Relaxed structures: CoNiPAs

Hydrostatic pressure was applied to CoNiPAs. The atoms and the lattice relaxed at each pressure.

CoNiPAs (Pmm2), unstable to distortion according to a learned potential, relaxed in r2SCAN (VASP):
{"group": "Pmm2", "cell": {"a": 3.475, "b": 4.953, "c": 5.988}, "sites": [["As", "1b", 0, 0.5, 0.3296], ["As", "1d", 0.5, 0.5, 0.8394], ["Co", "2g", 0, 0.2396, 0.9996], ["Ni", "2h", 0.5, 0.2405, 0.5005], ["P", "1a", 0, 0, 0.6731], ["P", "1c", 0.5, 0, 0.1578]]}

CoNiPAs (Pmm2), at 4 GPa, relaxed in r2SCAN (VASP):
{"group": "Pmm2", "cell": {"a": 3.452, "b": 4.915, "c": 5.945}, "sites": [["As", "1b", 0, 0.5, 0.3299], ["As", "1d", 0.5, 0.5, 0.8393], ["Co", "2g", 0, 0.2399, 0.9997], ["Ni", "2h", 0.5, 0.2406, 0.5004], ["P", "1a", 0, 0, 0.6727], ["P", "1c", 0.5, 0, 0.158]]}

CoNiPAs (Pmm2), at 4 GPa, relaxed in PBEsol (VASP):
{"group": "Pmm2", "cell": {"a": 3.439, "b": 4.873, "c": 5.932}, "sites": [["As", "1b", 0, 0.5, 0.3294], ["As", "1d", 0.5, 0.5, 0.8391], ["Co", "2g", 0, 0.2403, 0.9998], ["Ni", "2h", 0.5, 0.2409, 0.5003], ["P", "1a", 0, 0, 0.673], ["P", "1c", 0.5, 0, 0.1584]]}

CoNiPAs (Pmm2), at 8 GPa, relaxed in r2SCAN (VASP):
{"group": "Pmm2", "cell": {"a": 3.431, "b": 4.881, "c": 5.905}, "sites": [["As", "1b", 0, 0.5, 0.3301], ["As", "1d", 0.5, 0.5, 0.8393], ["Co", "2g", 0, 0.2402, 0.9997], ["Ni", "2h", 0.5, 0.2408, 0.5003], ["P", "1a", 0, 0, 0.6724], ["P", "1c", 0.5, 0, 0.1582]]}

CoNiPAs (Pmm2), at 8 GPa, relaxed in PBEsol (VASP):
{"group": "Pmm2", "cell": {"a": 3.418, "b": 4.843, "c": 5.893}, "sites": [["As", "1b", 0, 0.5, 0.3297], ["As", "1d", 0.5, 0.5, 0.839], ["Co", "2g", 0, 0.2405, 0.9998], ["Ni", "2h", 0.5, 0.241, 0.5002], ["P", "1a", 0, 0, 0.6727], ["P", "1c", 0.5, 0, 0.1585]]}

CoNiPAs (Pmm2), at 16 GPa, relaxed in r2SCAN (VASP):
{"group": "Pmm2", "cell": {"a": 3.394, "b": 4.822, "c": 5.838}, "sites": [["As", "1b", 0, 0.5, 0.3305], ["As", "1d", 0.5, 0.5, 0.8391], ["Co", "2g", 0, 0.2407, 0.9998], ["Ni", "2h", 0.5, 0.241, 0.5002], ["P", "1a", 0, 0, 0.6719], ["P", "1c", 0.5, 0, 0.1585]]}

CoNiPAs (Pmm2), at 16 GPa, relaxed in PBEsol (VASP):
{"group": "Pmm2", "cell": {"a": 3.382, "b": 4.79, "c": 5.824}, "sites": [["As", "1b", 0, 0.5, 0.3302], ["As", "1d", 0.5, 0.5, 0.839], ["Co", "2g", 0, 0.2408, 0.9999], ["Ni", "2h", 0.5, 0.2411, 0.5001], ["P", "1a", 0, 0, 0.6721], ["P", "1c", 0.5, 0, 0.1587]]}
